Relaxed structures: Ta3Nb4VN8

In Ta3Nb4VN8, a fraction x of the N atoms was replaced by C. Every composition used one cell of 16 atoms with 8 of these sites, and the atoms and the lattice relaxed.

Ta3Nb4VC2N6 (Cm), relaxed in PBEsol:
{"group": "Cm", "cell": {"a": 16.237, "b": 2.935, "c": 7.599, "beta": 111.52}, "sites": [["C", "2a", 0.0773, 0, 0.9107], ["C", "2a", 0.3348, 0.5, 0.1672], ["N", "2a", 0.0825, 0.5, 0.4164], ["N", "2a", 0.2074, 0, 0.292], ["N", "2a", 0.2096, 0.5, 0.7896], ["N", "2a", 0.3347, 0, 0.6702], ["N", "2a", 0.4584, 0, 0.0378], ["N", "2a", 0.4604, 0.5, 0.5475], ["Nb", "2a", 0.103, 0, 0.6487], ["Nb", "2a", 0.229, 0.5, 0.5205], ["Nb", "2a", 0.2299, 0, 0.0214], ["Nb", "2a", 0.3554, 0, 0.4002], ["Ta", "2a", 0.1017, 0.5, 0.14], ["Ta", "2a", 0.3562, 0.5, 0.8945], ["Ta", "2a", 0.4789, 0.5, 0.2717], ["V", "2a", 0.4808, 0, 0.7713]]}

Ta3Nb4VC5N3 (Cm), relaxed in PBEsol:
{"group": "Cm", "cell": {"a": 16.409, "b": 2.972, "c": 7.64, "beta": 112.08}, "sites": [["C", "2a", 0.0754, 0, 0.9101], ["C", "2a", 0.0808, 0.5, 0.4171], ["C", "2a", 0.2083, 0, 0.2898], ["C", "2a", 0.3349, 0.5, 0.1668], ["C", "2a", 0.3365, 0, 0.6716], ["N", "2a", 0.2098, 0.5, 0.7919], ["N", "2a", 0.4586, 0, 0.037], ["N", "2a", 0.4607, 0.5, 0.5481], ["Nb", "2a", 0.1016, 0, 0.6491], ["Nb", "2a", 0.2286, 0.5, 0.5188], ["Nb", "2a", 0.2305, 0, 0.0226], ["Nb", "2a", 0.3558, 0, 0.4012], ["Ta", "2a", 0.1018, 0.5, 0.1407], ["Ta", "2a", 0.3563, 0.5, 0.8926], ["Ta", "2a", 0.4797, 0.5, 0.2724], ["V", "2a", 0.4807, 0, 0.7704]]}

Ta3Nb4VC6N2 (Cm), relaxed in PBEsol:
{"group": "Cm", "cell": {"a": 16.501, "b": 2.988, "c": 7.631, "beta": 112.11}, "sites": [["C", "2a", 0.0736, 0, 0.9109], ["C", "2a", 0.0806, 0.5, 0.4155], ["C", "2a", 0.2079, 0, 0.29], ["C", "2a", 0.2092, 0.5, 0.7923], ["C", "2a", 0.3367, 0.5, 0.1687], ["C", "2a", 0.3374, 0, 0.671], ["N", "2a", 0.4589, 0, 0.0373], ["N", "2a", 0.4599, 0.5, 0.5471], ["Nb", "2a", 0.1011, 0, 0.6505], ["Nb", "2a", 0.2286, 0.5, 0.5181], ["Nb", "2a", 0.2309, 0, 0.0228], ["Nb", "2a", 0.357, 0, 0.4017], ["Ta", "2a", 0.101, 0.5, 0.1393], ["Ta", "2a", 0.3566, 0.5, 0.8919], ["Ta", "2a", 0.4803, 0.5, 0.2724], ["V", "2a", 0.4802, 0, 0.7707]]}

Ta3Nb4VC8 (Cm), relaxed in PBEsol:
{"group": "Cm", "cell": {"a": 16.613, "b": 3.009, "c": 7.667, "beta": 112.4}, "sites": [["C", "2a", 0.0407, 0.5, 0.9636], ["C", "2a", 0.0411, 0, 0.4441], ["C", "2a", 0.1637, 0, 0.8336], ["C", "2a", 0.1652, 0.5, 0.3331], ["C", "2a", 0.2905, 0, 0.2067], ["C", "2a", 0.2915, 0.5, 0.7099], ["C", "2a", 0.4188, 0, 0.5852], ["C", "2a", 0.4236, 0.5, 0.0885], ["Nb", "2a", 0.1426, 0.5, 0.5954], ["Nb", "2a", 0.2682, 0.5, 0.9752], ["Nb", "2a", 0.2728, 0, 0.4819], ["Nb", "2a", 0.3979, 0.5, 0.3491], ["Ta", "2a", 0.0203, 0, 0.7299], ["Ta", "2a", 0.1433, 0, 0.1093], ["Ta", "2a", 0.3983, 0, 0.8647], ["V", "2a", 0.0213, 0.5, 0.2297]]}
